Relaxed structures: AlPO4

In AlPO4, every P atom was replaced by N or As. Each began in the structure of AlPO4, and the atoms and the lattice relaxed within its symmetry.

AlAsO4 (I-4), held on the lattice of AlPO4, relaxed in PBEsol (VASP):
{"group": "I-4", "cell": {"a": 5.052, "c": 7.418}, "sites": [["Al", "2a", 0, 0, 0], ["As", "2c", 0, 0.5, 0.25], ["O", "8g", 0.1429, 0.2585, 0.1244]]}
